Relaxed structures: Sc3Fe4Ge2Si2

One point defect at a time was put into Sc3Fe4Ge2Si2: Sc vacancy (6-fold site); Sc-on-Ge antisite. The perfect cell has 33 atoms. Its lattice was held, and the atoms relaxed.

Sc3Fe4Ge2Si2 (Immm), spin-polarized, not the ground state, relaxed in r2SCAN:
{"group": "Immm", "cell": {"a": 3.926, "b": 6.678, "c": 12.822}, "sites": [["Fe", "8l", 0, 0.313, 0.3144], ["Ge", "4h", 0, 0.1984, 0.5], ["Sc", "2a", 0, 0, 0], ["Sc", "4j", 0, 0.5, 0.1233], ["Si", "4i", 0, 0, 0.2246]]}

A neutral Sc vacancy (6-fold site) in Sc3Fe4Ge2Si2 (Immm), 33-atom cell, spin-polarized, not the ground state, relaxed in r2SCAN:
{"group": "C2/m", "cell": {"a": 7.746, "b": 12.822, "c": 10.307, "beta": 99.94}, "sites": [["Fe", "8j", 0.0429, 0.187, 0.2305], ["Fe", "8j", 0.1256, 0.3151, 0.4388], ["Fe", "8j", 0.2066, 0.3113, 0.8964], ["Ge", "4i", 0.0346, 0, 0.7397], ["Ge", "4i", 0.1377, 0.5, 0.938], ["Ge", "4i", 0.2045, 0.5, 0.3997], ["Sc", "4h", 0, 0.1233, 0.5], ["Sc", "4i", 0.1651, 0.5, 0.6684], ["Sc", "8j", 0.1685, 0.3769, 0.1665], ["Si", "4g", 0, 0.2183, 0], ["Si", "8j", 0.1666, 0.2757, 0.6668]]}

A neutral Sc vacancy (6-fold site) in Sc3Fe4Ge2Si2 (Immm), 33-atom cell, spin-polarized, not the ground state, relaxed in PBEsol:
{"group": "C2/m", "cell": {"a": 7.6, "b": 12.64, "c": 10.08, "beta": 100.47}, "sites": [["Fe", "8j", 0.0439, 0.1841, 0.2323], ["Fe", "8j", 0.1259, 0.3186, 0.4367], ["Fe", "8j", 0.2004, 0.3117, 0.8952], ["Ge", "4i", 0.0328, 0, 0.7492], ["Ge", "4i", 0.1474, 0.5, 0.9386], ["Ge", "4i", 0.2063, 0.5, 0.3965], ["Sc", "4h", 0, 0.1239, 0.5], ["Sc", "4i", 0.1629, 0.5, 0.6651], ["Sc", "8j", 0.1647, 0.3744, 0.1636], ["Si", "4g", 0, 0.2088, 0], ["Si", "8j", 0.1657, 0.2772, 0.6647]]}

A neutral Sc-on-Ge antisite in Sc3Fe4Ge2Si2 (Immm), 33-atom cell, spin-polarized, not the ground state, relaxed in r2SCAN:
33
Lattice="-1.9628 -3.339 -6.4108 1.9628 3.339 -6.4108 7.8511 -6.6781 0" pbc="T T T"
Sc 3.876 -3.223 -11.233
Fe 5.867 -5.463 -10.569
Fe 1.812 -1.337 -10.439
Si 7.881 -6.588 -9.944
Si 1.899 -3.501 -9.261
Si 5.905 -3.553 -9.155
Fe 3.884 -4.734 -9.096
Fe 0.025 -2.084 -8.799
Fe 8.019 -4.568 -8.714
Fe 3.909 -2.277 -8.704
Sc 5.936 -6.633 -8.095
Sc 1.961 -0.106 -7.977
Ge 4.029 -7.594 -6.411
Ge 7.822 -5.363 -6.411
Sc 4.113 -4.791 -6.411
Sc 1.61 -3.257 -6.411
Sc 9.741 -3.28 -6.411
Sc 6.365 -2.985 -6.411
Ge 3.935 -1.487 -6.411
Ge -0.094 -1.263 -6.411
Ge 3.815 1.287 -6.411
Sc 1.961 -0.106 -4.844
Sc 5.936 -6.633 -4.727
Fe 8.019 -4.568 -4.108
Fe 3.909 -2.277 -4.118
Fe 0.025 -2.084 -4.023
Fe 3.884 -4.734 -3.726
Si 5.905 -3.553 -3.666
Si 1.899 -3.501 -3.56
Si 7.881 -6.588 -2.877
Fe 1.812 -1.337 -2.383
Fe 5.867 -5.463 -2.252
Sc 3.876 -3.223 -1.588

A neutral Sc-on-Ge antisite in Sc3Fe4Ge2Si2 (Immm), 33-atom cell, spin-polarized, not the ground state, relaxed in PBEsol:
33
Lattice="-1.9115 -3.2843 -6.3199 1.9115 3.2843 -6.3199 7.6458 -6.5686 0" pbc="T T T"
Sc 3.78 -3.183 -11.053
Fe 5.716 -5.348 -10.439
Fe 1.753 -1.35 -10.318
Si 7.693 -6.45 -9.84
Si 1.825 -3.455 -9.108
Si 5.754 -3.502 -8.994
Fe 3.767 -4.678 -8.944
Fe 0.053 -2.009 -8.652
Fe 7.805 -4.482 -8.552
Fe 3.805 -2.247 -8.566
Sc 5.788 -6.524 -8.008
Sc 1.898 -0.121 -7.884
Ge 3.941 -7.455 -6.32
Ge 7.607 -5.266 -6.32
Sc 4.016 -4.679 -6.32
Sc 1.564 -3.217 -6.32
Sc 9.499 -3.24 -6.32
Sc 6.206 -2.921 -6.32
Ge 3.822 -1.476 -6.32
Ge -0.108 -1.247 -6.32
Ge 3.717 1.246 -6.32
Sc 1.898 -0.121 -4.756
Sc 5.788 -6.524 -4.632
Fe 7.805 -4.482 -4.088
Fe 3.805 -2.247 -4.074
Fe 0.053 -2.009 -3.988
Fe 3.767 -4.678 -3.696
Si 5.754 -3.502 -3.645
Si 1.825 -3.455 -3.532
Si 7.693 -6.45 -2.799
Fe 1.753 -1.35 -2.322
Fe 5.716 -5.348 -2.201
Sc 3.78 -3.183 -1.587
